CaTiMn4Si4 (C2/m)

This crystal was modelled from CaHfMn4Si4 (C2/m; itself made from YMn2Si2 by substitution) by replacing Hf by Ti.

Method
The geometry is from PBEsol (VASP, 500 eV cutoff) under symmetry constraints. Values from the machine-learned potential PET-OMat-S follow a separate relaxation.

Computing times, on virtual CPUs of a shared server
Method | k-points | One run
PBEsol (VASP) | 9×9×5 | 2.8 min on 16 CPUs
PET-OMat-S | n/a | under 1 s on 1 CPU
One run is the wall time to compute the 10-atom cell from scratch, at fixed geometry with those k-points, plus any analysis of its bands, orbitals and charges, which differs between methods.

The density of states is a broadened average over interpolated bands, and can be 20% or more from the value at the Fermi level itself. The formation energy's elemental references include antiferromagnetic fcc Mn. Bulk CaTiMn4Si4 was computed with parallel spins. At its relaxed geometry under PBEsol, one antiparallel start ends about 90 meV per magnetic atom higher, and no other order was tried.

Structure
data_CaTiMn4Si4
_symmetry_space_group_name_H-M 'C2/m'
_symmetry_Int_Tables_number 12
_cell_length_a 10.816
_cell_length_b 3.895
_cell_length_c 7.104
_cell_angle_alpha 90
_cell_angle_beta 108.53
_cell_angle_gamma 90
loop_
_atom_site_label
_atom_site_fract_x
_atom_site_fract_y
_atom_site_fract_z
Si1 0.6026 0 0.3205
Si2 0.3709 0 0.2011
Ca1 0 0 0
Mn1 0.2319 0 0.3874
Mn2 0.7484 0 0.1404
Ti1 0 0 0.5

Properties
Property | Method and value
Formation energy (eV/atom) | PBEsol gives −0.437, PET-OMat-S gives −0.429
Spin moment per atom (μB) | PBEsol gives 0.66
Volume per atom (Å³) | PBEsol gives 14.19, PET-OMat-S gives 14.75
Bulk modulus (GPa) | PET-OMat-S gives 129
Density of states at E_F (states/eV per atom) | PBEsol gives 0.57

It has no band gap in PBEsol, and the states at the Fermi level are mainly Mn d.

Stability
At 0 K, PET-OMat-S finds no imaginary vibration in a supercell of 80 atoms.